CsZnBr3 (P63/mmc)

The starting structure is that of CsCoCl3 (Cmcm), with Cl replaced by Br and Co replaced by Zn.

The geometry is from PBEsol (VASP, 450 eV cutoff) under symmetry constraints. Single-point runs followed with the hybrid HSE06@PBE (GPAW) and MS2 (GPAW). Values from the machine-learned potential PET-OMat-S follow a separate relaxation.

Computing times, on virtual CPUs of a shared server
Method | k-points | One run
PBEsol (VASP) | 4×4×4 | not given
MS2 (GPAW) | 4×4×4 | 3.4 min on 4 CPUs
HSE06@PBE (GPAW) | 2×2×2 | 85 s on 2 CPUs
PET-OMat-S | n/a | under 1 s on 1 CPU
One run is the wall time to compute the 10-atom cell from scratch, at fixed geometry with those k-points, plus any analysis of its bands, orbitals and charges, which differs between methods.

The formation energy's elemental references include the Br2 molecule.

The crystal is hexagonal (P63/mmc). Its primitive cell in extended XYZ format, in Å:
10
Lattice="3.7464 -6.489 0 3.7464 6.489 0 0 0 6.334" pbc="T T T"
Zn 0 0 3.167
Zn 0 0 0
Br 5.699 -1.036 1.584
Br 3.746 -4.418 1.584
Br 3.746 4.418 4.751
Br 5.699 1.036 4.751
Br 1.794 -1.036 1.584
Br 1.794 1.036 4.751
Cs 3.746 -2.163 4.751
Cs 3.746 2.163 1.584

Zn has 6 Br at 2.61 Å.

At 0 K, PBEsol finds no imaginary vibration at the zone centre.

Property | Method and value
Band gap (eV) | PBEsol gives 3.23, HSE06@PBE gives 4.54, MS2 gives 3.70
Formation energy (eV/atom) | PBEsol gives −1.383, PET-OMat-S gives −1.382
Volume per atom (Å³) | PBEsol gives 30.80, PET-OMat-S gives 34.28
Mean static permittivity | PBEsol gives 10.6
Bulk modulus (GPa) | PBEsol gives 15, PET-OMat-S gives 11
Harmonic-mean electron mass (m_e) | PBEsol gives 0.303
Mean electronic permittivity | PBEsol gives 3.65
Shear modulus (GPa) | PBEsol gives 7, PET-OMat-S gives 4

In PBEsol the gap is nearly direct; the valence edge is mainly Br p; the conduction edge is mainly Zn s and Br s.